Computed properties of MnFeW2Si4 (Pmm2)

This crystal was modelled from MnVC2 (Amm2; itself made from CrB by substitution) by replacing V by W, then replacing C by Si, then making a 1 + 1 superlattice of Mn and Fe (010) planes (on the ordered crystal's own axes).

GPAW relaxed the cell in PBEsol, with GPAW's PBE PAW data sets, plane waves to 550 eV, Gaussian smearing of 0.1 eV. That geometry also served for r2SCAN+rVV10 (VASP). A copy was also relaxed with the machine-learned potential MACE-MPA-0.

Computing times, on virtual CPUs of a shared server
Method | k-points | One run
PBEsol (GPAW) | 13×10×5 | 3.5 min on 8 CPUs
r2SCAN+rVV10 (VASP) | 13×10×5 | not given
MACE-MPA-0 | n/a | under 1 s on 1 CPU
One run is the wall time to compute the 8-atom cell from scratch, at fixed geometry with those k-points, plus any analysis of its bands, orbitals and charges, which differs between methods.

The density of states is a broadened average over interpolated bands, and can be 20% or more from the value at the Fermi level itself. The formation energy's elemental references include antiferromagnetic fcc Mn. The spins were started parallel, and another order may lie lower.

The crystal is orthorhombic (Pmm2). Its primitive cell in POSCAR format:
MnFeW2Si4
1.0
0 0 -3.0623
0 -3.9304 0
-8.6521 0 0
Si W Fe Mn
4 2 1 1
Direct
0 0.5 0.4136
0.5 0.5 0.9123
0 0 0.5902
0.5 0 0.0903
0 0 0.864
0.5 0 0.3637
0 0.5 0.1319
0.5 0.5 0.6339

Property | PBEsol | MACE-MPA-0 | r2SCAN+rVV10
Formation energy (eV/atom) | −0.116 | −0.096 | n/a
Spin moment per atom (μB) | 0.21 | n/a | 0.44
Volume per atom (Å³) | 13.02 | 13.10 | n/a
Bulk modulus (GPa) | n/a | 151 | n/a
Density of states within 0.4 eV of E_F (states/eV per atom) | 0.66 | n/a | 0.55

It has no band gap in PBEsol, and the states at the Fermi level are mainly Mn d, W d and Fe d.

At 0 K, MACE-MPA-0 finds it unstable, with imaginary vibration in a supercell of 64 atoms (down to 97i cm⁻¹).